Crystal record: Ru3Si4 (C2/m)

This crystal was modelled from Ni3Si4 (C2/m) by replacing Ni by Ru.

Structure relaxed by r2SCAN in the program VASP. Relaxed separately: PBEsol (VASP) and the machine-learned potential SevenNet-l3i5.

Computing times, on virtual CPUs of a shared Intel Xeon server
Method | k-points | One run
r2SCAN (VASP) | 11×11×8 | 6.7 min on 16 CPUs
PBEsol (VASP) | 11×11×8 | 3.1 min on 4 CPUs
SevenNet-l3i5 | n/a | under 1 s on 1 CPU
One run is the wall time to compute the 7-atom cell from scratch, at fixed geometry with those k-points, plus any analysis of its bands, orbitals and charges, which differs between methods.

The cell's proportions changed by 59% as it relaxed. The density of states is a broadened average over interpolated bands, and can be 20% or more from the value at the Fermi level itself.

The crystal is monoclinic (C2/m). Its primitive cell in fractional coordinates:
a, b, c = 6.347, 6.347, 5.623 Å; α, β, γ = 95.38°, 95.38°, 26.89°
Si 0.1774 0.1774 0.8625
Si 0.8226 0.8226 0.1375
Si 0.4563 0.4563 0.6731
Si 0.5437 0.5437 0.3269
Ru 0 0 0
Ru 0.2012 0.2012 0.3224
Ru 0.7988 0.7988 0.6776

Method | Formation energy (eV/atom) | Volume per atom (Å³) | Bulk modulus (GPa) | Density of states at E_F (states/eV per atom)
r2SCAN | −0.352 | 14.57 | n/a | 0.41
PBEsol | −0.410 | 14.30 | n/a | 0.37
SevenNet-l3i5 | −0.419 | 14.51 | 155 | n/a

It has no band gap in r2SCAN, and the states at the Fermi level are mainly Ru d.

At 0 K, SevenNet-l3i5 finds it unstable, with imaginary vibration in a supercell of 56 atoms (down to 56i cm⁻¹).